Computed properties of Ga2AlInSb4 (Pmm2)

This crystal was built from GaAlAs2 (P-4m2; itself made from AlAs by substitution) by replacing As by Sb, then making a 1 + 1 superlattice of Al and In (100) planes ({110} on the underlying cubic axes).

PBE: plane-wave DFT (VASP), gave the structure
SevenNet-0: machine-learned potential, relaxed for itself
LAK: meta-GGA DFT (VASP), relaxed for itself

Computing times, on virtual CPUs of a shared server
Method | k-points | One run
PBE (VASP) | 5×4×3 | 1.8 min on 1 CPU
LAK (VASP) | 5×4×3 | 3.7 min on 2 CPUs
SevenNet-0 | n/a | under 1 s on 1 CPU
One run is the wall time to compute the 8-atom cell from scratch, at fixed geometry with those k-points, plus any analysis of its bands, orbitals and charges, which differs between methods.

Orthorhombic, Pmm2 (No. 25), with a = 4.477 Å, b = 8.964 Å, c = 6.312 Å
In 1c (1/2, 0, 0.500)
Al 1d (1/2, 1/2, 0.499)
Ga 2g (0, 0.257, 0.000)
Sb 2h (1/2, 0.261, 0.242), 1a (0, 0, 0.775), 1b (0, 1/2, 0.743)

Al has 4 Sb at 2.69 to 2.72 Å; In has 4 Sb at 2.83 to 2.85 Å; Ga has 4 Sb at 2.70 to 2.72 Å.

Property | PBE | SevenNet-0 | LAK
Band gap (eV) | 0.00 | n/a | 0.32
Formation energy (eV/atom) | −0.137 | −0.143 | n/a
Volume per atom (Å³) | 31.67 | 31.70 | 32.35
Bulk modulus (GPa) | 43 | 41 | n/a
Harmonic-mean electron mass (m_e) | n/a | n/a | 0.024
Harmonic-mean hole mass (m_e) | n/a | n/a | 0.06

It has no band gap in PBE.

At 0 K, PBE finds no imaginary vibration at the zone centre.